Relaxed structures: In4P3As

In In4P3As, one In atom in 16 (site 1 of 4) was replaced by Cd, Sn or Pb. All runs used one cell of 32 atoms, in which the atoms and the lattice relaxed.

In4P3As (P1), relaxed in PBEsol:
32
Lattice="5.686 -2.0964 7.1508 6.9519 6.2851 0.0007 -8.2193 2.0954 7.1479" pbc="T T T"
P 0.636 2.095 1.36
In 3.137 2.094 1.832
P 3.79 4.19 3.124
In -0.652 2.095 3.574
In 6.3 4.19 3.575
P -0.014 0 4.895
P 6.939 2.095 4.896
P -0.014 4.191 4.895
In 2.5 -0.001 5.309
In -4.452 2.095 5.308
In 2.5 4.19 5.309
As 3.166 2.095 6.71
As -3.786 4.191 6.708
As 10.119 4.189 6.711
As 3.166 6.285 6.709
In -1.2 -0.001 7.158
In -8.153 2.095 7.157
In 5.752 2.094 7.159
In -1.201 4.19 7.158
P -0.631 2.095 8.51
P 6.321 4.189 8.511
P -0.631 6.285 8.509
In 1.87 2.094 8.981
In 8.822 4.188 8.982
In 1.87 6.284 8.981
P 2.524 -0.001 10.274
P -4.429 2.095 10.272
P 2.523 4.189 10.273
In -1.919 2.094 10.723
In 5.034 4.189 10.724
P -1.28 -0.001 12.045
In 1.233 4.189 12.458

Cd substituting for In (site 1 of 4) in In4P3As (P1), 1 in 16, relaxed in PBEsol:
32
Lattice="5.6854 -2.0869 7.1847 6.9421 6.2846 0.0162 -8.1702 2.0713 7.1392" pbc="T T T"
P 0.638 2.094 1.351
In 3.144 2.096 1.81
P 3.804 4.181 3.13
In -0.619 2.106 3.584
In 6.319 4.209 3.586
P -0.006 0.008 4.918
P 6.923 2.104 4.915
P -0.006 4.179 4.904
In 2.506 0.006 5.328
In -4.438 2.096 5.32
In 2.49 4.187 5.306
As 3.167 2.103 6.738
As -3.703 4.166 6.705
As 10.115 4.187 6.742
As 3.182 6.271 6.73
In -1.174 0.012 7.195
In -8.096 2.054 7.168
In 5.757 2.095 7.184
Cd -1.122 4.174 7.183
P -0.608 2.09 8.528
P 6.332 4.185 8.531
P -0.596 6.261 8.521
In 1.869 2.073 9.023
In 8.829 4.188 9.024
In 1.881 6.283 9.011
P 2.552 -0.014 10.315
P -4.374 2.09 10.282
P 2.545 4.18 10.297
In -1.86 2.065 10.736
In 5.06 4.156 10.755
P -1.26 -0.031 12.07
In 1.262 4.143 12.494

Sn substituting for In (site 1 of 4) in In4P3As (P1), 1 in 16, relaxed in PBEsol:
32
Lattice="5.69 -2.0794 7.1735 6.9835 6.2916 -0.0037 -8.271 2.1082 7.2157" pbc="T T T"
P 0.641 2.091 1.371
In 3.139 2.101 1.87
P 3.793 4.204 3.149
In -0.674 2.086 3.577
In 6.306 4.199 3.607
P -0.02 0.008 4.924
P 6.964 2.109 4.929
P -0.012 4.19 4.916
In 2.499 0.007 5.331
In -4.481 2.092 5.331
In 2.519 4.202 5.347
As 3.171 2.101 6.744
As 10.143 4.21 6.747
As -3.852 4.196 6.778
As 3.163 6.303 6.756
In -1.226 0.013 7.182
In -8.205 2.116 7.206
In 5.765 2.117 7.195
Sn -1.233 4.216 7.197
P -0.655 2.112 8.577
P 6.324 4.218 8.558
P -0.649 6.307 8.597
In 1.874 2.13 9.017
In 8.831 4.218 9.018
In 1.878 6.305 9.038
P 2.496 0.028 10.319
P 2.507 4.21 10.344
P -4.476 2.105 10.358
In -1.963 2.135 10.808
In 5.027 4.234 10.77
P -1.313 0.028 12.115
In 1.216 4.24 12.53

Pb substituting for In (site 1 of 4) in In4P3As (P1), 1 in 16, spin-polarized, relaxed in PBEsol:
32
Lattice="5.7182 -2.1101 7.1916 6.9924 6.311 -0.0046 -8.2703 2.1013 7.1898" pbc="T T T"
P 0.629 2.11 1.354
In 3.125 2.102 1.865
P 3.823 4.212 3.126
In -0.653 2.074 3.569
In 6.331 4.222 3.616
P 0.053 4.204 4.801
P -0.004 0.007 4.938
P 6.965 2.114 4.923
In 2.518 -0.007 5.342
In -4.508 2.075 5.318
In 2.548 4.204 5.325
As 3.183 2.101 6.746
As -3.94 4.205 6.724
As 10.178 4.204 6.748
As 3.184 6.31 6.745
In -1.209 -0.02 7.196
In -8.206 2.116 7.194
In 5.781 2.101 7.197
Pb -1.218 4.203 7.188
P 6.362 4.199 8.539
P -0.606 2.005 8.637
P -0.601 6.404 8.629
In 1.906 2.08 9.04
In 8.867 4.2 9.024
In 1.909 6.317 9.041
P 2.543 -0.021 10.342
P -4.446 2.11 10.345
P 2.528 4.197 10.329
In 5.054 4.208 10.742
In -1.934 2.092 10.824
P -1.31 -0.031 12.116
In 1.214 4.227 12.511
